Relaxed structures: Ta4AlSi

One point defect at a time was put into Ta4AlSi: Si vacancy; Ta vacancy; B interstitial. The perfect cell has 24 atoms. Its lattice was held, and the atoms relaxed.

A neutral Si vacancy in Ta4AlSi (P4/mcc), 24-atom cell, relaxed in r2SCAN:
{"group": "I422", "cell": {"a": 8.838, "c": 10.175}, "sites": [["Al", "4c", 0, 0.5, 0], ["Al", "4d", 0, 0.5, 0.25], ["Si", "2b", 0, 0, 0.5], ["Si", "4e", 0, 0, 0.2515], ["Ta", "16k", 0.0874, 0.2329, 0.8794], ["Ta", "16k", 0.0949, 0.2409, 0.3767]]}

A neutral Si vacancy in Ta4AlSi (P4/mcc), 24-atom cell, relaxed in PBEsol:
{"group": "I422", "cell": {"a": 8.793, "c": 10.141}, "sites": [["Al", "4c", 0, 0.5, 0], ["Al", "4d", 0, 0.5, 0.25], ["Si", "2b", 0, 0, 0.5], ["Si", "4e", 0, 0, 0.2509], ["Ta", "16k", 0.0876, 0.2329, 0.8801], ["Ta", "16k", 0.0956, 0.2412, 0.3764]]}

A neutral Ta vacancy in Ta4AlSi (P4/mcc), 24-atom cell, relaxed in r2SCAN:
23
Lattice="-6.2492 0 -5.0873 6.2492 0 -5.0873 0 -6.2492 5.0873" pbc="T T T"
Al 0.001 -0.017 -6.366
Ta -0.899 -2.324 -5.087
Ta -4.043 -1.091 -5.087
Ta 2.189 -0.964 -5.087
Si 3.001 -3.139 -3.855
Al 0.028 -6.138 -3.837
Si -3.095 -3.135 -3.82
Al 0.001 -0.017 -3.809
Ta -4.044 -5.231 -2.567
Ta 5.169 -4.042 -2.609
Ta -5.24 -2.166 -2.621
Ta -2.145 -1.078 -2.559
Ta 2.206 -5.231 -2.521
Ta -1.08 -4.042 -2.479
Ta 1.009 -2.166 -2.467
Ta 4.104 -1.078 -2.529
Si 3.154 -3.135 -1.267
Si -3.249 -3.139 -1.232
Ta -2.16 -5.217 0
Ta 4.033 -5.231 0
Ta 1.061 -4.058 0
Ta -1.072 -2.143 0
Al 0.028 -6.138 3.837

A neutral Ta vacancy in Ta4AlSi (P4/mcc), 24-atom cell, relaxed in PBEsol:
23
Lattice="-6.2179 0 -5.0707 6.2179 0 -5.0707 0 -6.2179 5.0707" pbc="T T T"
Al -0.001 -0.019 -6.345
Ta -0.88 -2.325 -5.071
Ta -4.022 -1.079 -5.071
Ta 2.175 -0.96 -5.071
Al 0.036 -6.091 -3.827
Si -3.078 -3.117 -3.808
Si 2.974 -3.129 -3.846
Al -0.001 -0.019 -3.796
Ta -4.013 -5.215 -2.57
Ta 5.143 -4.019 -2.608
Ta -5.22 -2.154 -2.615
Ta 2.205 -5.215 -2.501
Ta -1.075 -4.019 -2.462
Ta 0.998 -2.154 -2.456
Ta -2.132 -1.074 -2.543
Ta 4.086 -1.074 -2.528
Si 3.14 -3.117 -1.263
Si -3.243 -3.129 -1.225
Ta -2.154 -5.196 0
Ta 4.008 -5.209 0
Ta 1.046 -4.034 0
Ta -1.065 -2.127 0
Al 0.036 -6.091 3.827

A neutral B interstitial in Ta4AlSi (P4/mcc), 24-atom cell, relaxed in r2SCAN:
25
Lattice="-6.2492 0 -5.0873 6.2492 0 -5.0873 0 -6.2492 5.0873" pbc="T T T"
Ta -2.039 -1.015 -7.606
Ta -4.046 -1.033 -5.175
Ta 1.07 -4.056 -5.089
Ta -1.03 -2.169 -5.088
Ta 2.203 -1.033 -4.949
Al 0.066 -6.242 -3.826
Si 3.124 -3.139 -3.767
Si -3.102 -3.045 -3.836
Al 0.036 -0.019 -3.761
Ta 2.219 -5.224 -2.519
Ta -4.057 -4.993 -2.519
Ta -1.161 -4.221 -2.519
Ta 5.241 -4.064 -2.519
Ta 0.727 -2.491 -2.519
Ta -5.172 -2.125 -2.519
Ta -2.137 -1.025 -2.519
B 1.958 -0.848 -2.519
Si 3.124 -3.139 -1.27
Al 0.036 -0.019 -1.277
Al 0.066 -6.242 -1.212
Si -3.102 -3.045 -1.201
Ta 4.094 -5.185 -0.002
Ta -2.155 -5.185 0.052
Ta 1.07 -4.056 0.051
Ta -1.03 -2.169 0.051

A neutral B interstitial in Ta4AlSi (P4/mcc), 24-atom cell, relaxed in PBEsol:
25
Lattice="-6.2179 0 -5.0707 6.2179 0 -5.0707 0 -6.2179 5.0707" pbc="T T T"
Ta -2.02 -1.006 -7.581
Ta -4.025 -1.02 -5.165
Ta 1.06 -4.034 -5.074
Ta -1.019 -2.159 -5.076
Ta 2.193 -1.02 -4.926
Al 0.071 -6.21 -3.815
Si 3.106 -3.119 -3.752
Si -3.087 -3.025 -3.826
Al 0.032 -0.02 -3.748
Ta 2.212 -5.198 -2.51
Ta -4.037 -4.971 -2.51
Ta -1.162 -4.207 -2.51
Ta 5.217 -4.039 -2.51
Ta 0.71 -2.49 -2.51
Ta -5.148 -2.118 -2.51
Ta -2.134 -1.014 -2.51
B 1.961 -0.86 -2.51
Si 3.106 -3.119 -1.268
Al 0.032 -0.02 -1.273
Al 0.071 -6.21 -1.206
Si -3.087 -3.025 -1.195
Ta 4.073 -5.162 -0.003
Ta -2.145 -5.162 0.053
Ta 1.06 -4.034 0.053
Ta -1.019 -2.159 0.055
